TaCo2Ag (Fm-3m)

TaCo2Ag was derived from TiRu2Ag (Fm-3m; itself made from TiRu2Al by substitution) by replacing Ti by Ta, then replacing Ru by Co.

Structure relaxed by PBE in the program GPAW. Relaxed separately: the machine-learned potential PET-OMat-S.

Computing times, on virtual CPUs of a shared server
Method | k-points | One run
PBE (GPAW) | 9×9×9 | 1.7 min on 2 CPUs
SCAN (VASP) | 9×9×9 | not given
PET-OMat-S | n/a | under 1 s on 1 CPU
One run is the wall time to compute the 4-atom cell from scratch, at fixed geometry with those k-points, plus any analysis of its bands, orbitals and charges, which differs between methods.

The density of states is a broadened average over interpolated bands, and can be 20% or more from the value at the Fermi level itself. The orbitals' densities at the program's own Fermi level add up to more than the PBE density of states. Two such values in three are over 10% too low, and some by half. The properties listed below are for a state with no moment on Co. The Fermi velocity is from interpolated bands, which at times puts it 10 to 20% too low.

The crystal is cubic (Fm-3m). Its primitive cell in fractional coordinates:
a, b, c = 4.27, 4.27, 4.27 Å; α, β, γ = 60°, 60°, 60°
Ta 0.5 0.5 0.5
Co 0.75 0.75 0.75
Co 0.25 0.25 0.25
Ag 0 0 0

Property | PBE | PET-OMat-S
Formation energy (eV/atom) | 0.102 | 0.109
Volume per atom (Å³) | 13.77 | 13.73
Bulk modulus (GPa) | n/a | 194
Density of states at E_F (states/eV per atom) | 0.40 | n/a
Highest phonon at Γ (cm⁻¹) | n/a | 226
Mean Fermi velocity (10⁵ m/s) | 3.2 | n/a

It has no band gap in PBE, and the states at the Fermi level are mainly Co d.

At 0 K, PBE in the program VASP finds no imaginary vibration at the zone centre. In PBE it is unstable against its elements.